Relaxed structures: Au5Sn

In Au5Sn, one Au atom in 20 (next to 10 Au and 2 Sn) was replaced by Na, Hf or Re. All runs used one cell of 24 atoms, in which the atoms and the lattice relaxed.

Na substituting for Au (next to 10 Au and 2 Sn) in Au5Sn (R32), 1 in 20, relaxed in r2SCAN:
24
Lattice="5.1706 -2.9981 4.8159 -5.1706 -2.9981 4.8159 0 -5.9286 -4.7742" pbc="T T T"
Au -0.016 -5.932 -2.358
Au 3.444 -8.874 0.015
Au -4.29 -7.493 0.026
Au -1.691 -5.946 0.022
Na 0.908 -4.463 0.021
Au -1.691 -2.981 0.019
Au 0.806 -1.496 -0.041
Au 0.806 -7.431 0.083
Au -2.606 -7.463 2.407
Au 2.611 -7.433 2.406
Au -0.016 -2.994 2.4
Sn -2.581 -1.499 2.408
Sn 2.503 -1.499 2.408
Au -0.004 -8.959 2.5
Sn -0.013 -6.012 2.512
Au -2.56 -4.492 2.452
Au 2.565 -4.461 2.451
Au -1.719 -8.92 4.842
Au 0.959 -7.461 4.837
Au -1.719 -6.003 4.832
Au 0.881 -4.431 4.832
Au -1.727 -3.051 4.842
Sn -0.013 -8.911 7.162
Au -0.004 -5.964 7.174

Na substituting for Au (next to 10 Au and 2 Sn) in Au5Sn (R32), 1 in 20, relaxed in PBEsol:
24
Lattice="5.1206 -2.9592 4.7801 -5.1206 -2.9592 4.7801 0 -5.8676 -4.7487" pbc="T T T"
Au -0.017 -5.872 -2.336
Au 3.423 -8.789 0.017
Au -4.257 -7.403 0.026
Au -1.692 -5.873 0.012
Na 0.907 -4.413 0.016
Au -1.692 -2.954 0.02
Au 0.806 -1.462 -0.028
Au 0.806 -7.364 0.059
Au -2.57 -7.378 2.369
Au 2.571 -7.344 2.367
Au -2.55 -4.442 2.445
Au 2.551 -4.408 2.443
Au -0.017 -2.955 2.368
Sn 2.498 -1.48 2.39
Au -0.002 -8.853 2.473
Sn -0.018 -5.928 2.471
Au -1.695 -8.815 4.796
Au 0.939 -7.373 4.796
Au -1.695 -5.93 4.796
Au 0.863 -4.383 4.786
Au -1.698 -2.997 4.795
Sn -0.018 -8.817 7.121
Au -0.002 -5.892 7.119
Sn 2.558 -4.439 7.17

Na substituting for Au (next to 10 Au and 2 Sn) in Au5Sn (R32), 1 in 20, relaxed in HSE06:
24
Lattice="5.1727 -3.0011 4.8252 -5.1727 -3.0011 4.8252 0 -5.919 -4.7738" pbc="T T T"
Au -0.013 -5.932 -2.361
Au 3.452 -8.889 0.033
Au -4.298 -7.473 0.042
Au -1.708 -5.943 0.02
Na 0.907 -4.46 0.026
Au -1.708 -2.977 0.031
Au 0.827 -1.486 -0.036
Au 0.827 -7.434 0.088
Au -2.6 -7.457 2.416
Au 2.611 -7.43 2.426
Au -0.013 -2.988 2.412
Sn -2.587 -1.501 2.413
Sn 2.517 -1.501 2.413
Au -0.001 -8.955 2.501
Sn -0.022 -6.009 2.513
Au -2.562 -4.491 2.451
Au 2.572 -4.464 2.461
Au -1.716 -5.99 4.848
Au 0.874 -4.448 4.835
Au -1.721 -3.033 4.844
Au -1.716 -8.932 4.853
Au 0.926 -7.461 4.851
Sn -0.022 -8.913 7.189
Au -0.001 -5.967 7.201

Hf substituting for Au (next to 10 Au and 2 Sn) in Au5Sn (R32), 1 in 20, relaxed in r2SCAN:
24
Lattice="5.1264 -2.997 4.78 -5.1264 -2.997 4.78 0 -6.0698 -4.8272" pbc="T T T"
Au -0.016 -6.036 -2.402
Au -4.266 -7.634 -0.069
Au -1.634 -3.06 -0.075
Au -1.687 -9.046 -0.012
Au 0.829 -7.497 -0.03
Au -1.634 -6.007 0.028
Au 3.368 -6 0.02
Hf 0.846 -4.533 -0.024
Au 0.829 -1.57 -0.017
Au 2.566 -7.615 2.303
Au -0.035 -9.058 2.434
Au -2.629 -7.567 2.364
Au 2.497 -4.497 2.369
Au -2.561 -4.448 2.43
Au -0.016 -3.031 2.354
Sn 2.552 -1.498 2.39
Sn 0.027 -6.1 2.506
Au -1.759 -6.064 4.713
Au 3.44 -3.018 4.745
Au 1.001 -7.53 4.756
Au 0.86 -4.429 4.801
Sn 0.027 -8.96 7.007
Au -0.035 -6.003 7.079
Sn 2.554 -4.495 7.17

Hf substituting for Au (next to 10 Au and 2 Sn) in Au5Sn (R32), 1 in 20, relaxed in PBEsol:
24
Lattice="5.0973 -2.944 4.7626 -5.0973 -2.944 4.7626 0 -5.9466 -4.7997" pbc="T T T"
Au -0.005 -5.926 -2.375
Au -1.679 -8.89 -0.013
Au -4.243 -7.461 -0.042
Au 0.817 -7.384 -0.005
Au -1.641 -5.903 0.007
Au 3.358 -5.887 -0.002
Hf 0.851 -4.445 -0.019
Au -1.641 -2.987 -0.044
Au 0.817 -1.507 -0.032
Au -2.6 -7.411 2.348
Au 2.56 -7.437 2.304
Au -0.005 -2.965 2.338
Au -0.018 -8.887 2.423
Au -2.537 -4.398 2.421
Au 2.497 -4.424 2.377
Sn 2.532 -1.472 2.381
Sn 0.001 -5.976 2.487
Au 0.98 -7.389 4.744
Au -1.74 -5.948 4.727
Au 3.418 -2.944 4.739
Au 0.854 -4.373 4.767
Sn 0.001 -8.802 7.002
Au -0.018 -5.891 7.065
Sn 2.537 -4.416 7.144

Hf substituting for Au (next to 10 Au and 2 Sn) in Au5Sn (R32), 1 in 20, relaxed in HSE06:
24
Lattice="5.1424 -2.9809 4.7902 -5.1424 -2.9809 4.7902 0 -6.025 -4.8299" pbc="T T T"
Au -0.006 -6.002 -2.402
Au -1.71 -9.017 -0.014
Au -4.281 -7.547 -0.048
Au 0.821 -7.474 -0.013
Au -1.645 -5.987 0.003
Au 3.381 -5.957 0.017
Hf 0.842 -4.503 -0.02
Au -1.645 -3.019 -0.043
Au 0.821 -1.532 -0.027
Au 2.589 -7.533 2.33
Au -0.023 -9.003 2.428
Au -2.623 -7.518 2.367
Au -2.554 -4.454 2.421
Au 2.52 -4.468 2.383
Au -0.006 -3.004 2.363
Sn 2.555 -1.49 2.395
Sn 0.025 -6.061 2.505
Au -1.761 -6.03 4.734
Au 0.988 -7.484 4.77
Au 0.861 -4.44 4.799
Au 3.432 -2.969 4.765
Sn 0.025 -8.907 7.036
Au -0.023 -5.965 7.113
Sn 2.562 -4.471 7.185

Re substituting for Au (next to 10 Au and 2 Sn) in Au5Sn (R32), 1 in 20, relaxed in r2SCAN:
24
Lattice="5.1627 -2.9103 4.7113 -5.1627 -2.9103 4.7113 0 -6.0136 -4.8302" pbc="T T T"
Au -0.04 -5.925 -2.387
Sn 0.049 -3.047 -2.339
Au 0.891 -7.426 -0.172
Au -1.634 -8.869 -0.123
Au -4.293 -7.442 -0.094
Re 0.885 -4.462 -0.059
Au -1.705 -3.025 -0.079
Au -1.705 -5.899 -0.04
Au 3.371 -5.901 0.019
Au 0.891 -1.498 0.053
Sn 0.049 -5.877 2.22
Au -0.018 -8.871 2.302
Au -2.601 -7.46 2.28
Au 2.527 -7.45 2.251
Au -2.635 -4.384 2.341
Au 2.562 -4.374 2.313
Au -0.04 -2.999 2.268
Au -1.792 -5.933 4.574
Au 0.839 -7.372 4.652
Au 0.87 -4.393 4.686
Au 3.529 -2.966 4.715
Au -0.018 -5.874 7.002
Sn -2.54 -4.365 7.067
Sn 2.557 -4.365 7.067

Re substituting for Au (next to 10 Au and 2 Sn) in Au5Sn (R32), 1 in 20, relaxed in PBEsol:
24
Lattice="5.1087 -2.8849 4.6927 -5.1087 -2.8849 4.6927 0 -5.9273 -4.7902" pbc="T T T"
Au -0.023 -5.868 -2.357
Sn 0.035 -2.997 -2.333
Au -1.638 -8.783 -0.099
Au -4.256 -7.35 -0.068
Au 0.86 -7.346 -0.124
Au -1.687 -2.978 -0.057
Au -1.687 -5.834 -0.041
Au 3.342 -5.829 0.005
Re 0.878 -4.406 -0.049
Au 0.86 -1.466 0.026
Sn 0.035 -5.815 2.235
Au -0.01 -8.769 2.316
Au -2.57 -7.355 2.278
Au 2.524 -7.348 2.251
Au -2.584 -4.349 2.344
Au 2.539 -4.343 2.317
Au -0.023 -2.944 2.259
Au 0.857 -7.291 4.644
Au -1.766 -5.868 4.59
Au 0.852 -4.347 4.664
Au 3.471 -2.914 4.694
Au -0.01 -5.813 6.972
Sn -2.534 -4.327 7.039
Sn 2.534 -4.327 7.039

Re substituting for Au (next to 10 Au and 2 Sn) in Au5Sn (R32), 1 in 20, relaxed in HSE06:
24
Lattice="5.1625 -2.8994 4.7145 -5.1625 -2.8994 4.7145 0 -5.9931 -4.8347" pbc="T T T"
Au -0.033 -5.916 -2.398
Sn 0.055 -3.053 -2.325
Au 0.873 -7.4 -0.157
Au -1.661 -8.864 -0.124
Au -4.293 -7.408 -0.093
Au -1.696 -5.89 -0.057
Re 0.893 -4.446 -0.06
Au -1.696 -3.003 -0.063
Au 3.377 -5.88 0.014
Au 0.873 -1.492 0.037
Sn 0.055 -5.84 2.204
Au -0.016 -8.839 2.296
Au -2.592 -7.431 2.282
Au 2.537 -7.408 2.262
Au -2.625 -4.383 2.332
Au 2.571 -4.361 2.312
Au -0.033 -2.976 2.277
Au -1.785 -5.912 4.581
Au 0.847 -7.346 4.654
Au 0.869 -4.384 4.687
Au 3.501 -2.928 4.718
Au -0.016 -5.852 7.013
Sn -2.562 -4.349 7.072
Sn 2.557 -4.349 7.072
